Relaxed structures: TiSi

A uniaxial stress strained TiSi along [100]. Positive strain is tensile. The atoms and the rest of the lattice relaxed, so that the only stress is the imposed one.

TiSi (Pnma), relaxed in LDA (VASP):
{"group": "Pnma", "cell": {"a": 6.407, "b": 3.597, "c": 4.931}, "sites": [["Si", "4c", 0.0443, 0.25, 0.6471], ["Ti", "4c", 0.1762, 0.25, 0.1297]]}

TiSi (Pnma), -1% uniaxial strain along [100], relaxed in LDA (VASP):
{"group": "Pnma", "cell": {"a": 6.343, "b": 3.611, "c": 4.94}, "sites": [["Si", "4c", 0.0446, 0.25, 0.6464], ["Ti", "4c", 0.1751, 0.25, 0.1297]]}

TiSi (Pnma), -2% uniaxial strain along [100], relaxed in LDA (VASP):
{"group": "Pnma", "cell": {"a": 6.279, "b": 3.624, "c": 4.949}, "sites": [["Si", "4c", 0.045, 0.25, 0.6457], ["Ti", "4c", 0.174, 0.25, 0.1297]]}

TiSi (Pnma), -3% uniaxial strain along [100], relaxed in LDA (VASP):
{"group": "Pnma", "cell": {"a": 6.215, "b": 3.639, "c": 4.957}, "sites": [["Si", "4c", 0.0453, 0.25, 0.645], ["Ti", "4c", 0.1728, 0.25, 0.1298]]}

TiSi (Pnma), -3% uniaxial strain along [100], other dimensions held, relaxed in LDA (VASP):
{"group": "Pnma", "cell": {"a": 6.215, "b": 3.597, "c": 4.931}, "sites": [["Si", "4c", 0.0453, 0.25, 0.6454], ["Ti", "4c", 0.1731, 0.25, 0.1293]]}
